Crystal record: NiPbS2 (P-3m1)

This crystal was built from PdPtTe2 (P-3m1; itself made from PdTe by substitution) by replacing Te by S, then replacing Pd by Ni, then replacing Pt by Pb.

The geometry is from PBEsol (VASP, 500 eV cutoff) under symmetry constraints. Single-point runs followed with LAK (VASP). Values from the machine-learned potential MACE-MPA-0 follow a separate relaxation.

Computing times, on virtual CPUs of a shared server
Method | k-points | One run
PBEsol (VASP) | 11×11×7 | 94 s on 1 CPU
LAK (VASP) | 11×11×7 | 12 min on 1 CPU
MACE-MPA-0 | n/a | under 1 s on 1 CPU
One run is the wall time to compute the 4-atom cell from scratch, at fixed geometry with those k-points, plus any analysis of its bands, orbitals and charges, which differs between methods.

The cell's proportions changed by 36% as it relaxed. The density of states is a broadened average over interpolated bands, and can be 20% or more from the value at the Fermi level itself. The properties listed below are for a state with no moment on Ni. The formation energy's elemental references include the S8 molecule. The Fermi velocity is from interpolated bands, which at times puts it 10 to 20% too low.

Property | PBEsol | MACE-MPA-0 | LAK
Formation energy (eV/atom) | −0.310 | −0.253 | n/a
Volume per atom (Å³) | 18.18 | 19.21 | n/a
Bulk modulus (GPa) | n/a | 67 | n/a
Density of states at E_F (states/eV per atom) | 0.55 | n/a | 0.60
Mean Fermi velocity (10⁵ m/s) | 4.6 | n/a | 4.1

It has no band gap in PBEsol, and the states at the Fermi level are mainly Ni d and S p.

At 0 K, MACE-MPA-0 finds a vibration that is very soft or unstable.

The crystal is trigonal (P-3m1). Its primitive cell in extended XYZ format, in Å:
4
Lattice="3.4608 0 0 -1.7304 2.9971 0 0 0 7.0095" pbc="T T T"
Ni 0 0 3.505
S 0 1.998 2.355
S 1.73 0.999 4.654
Pb 0 0 0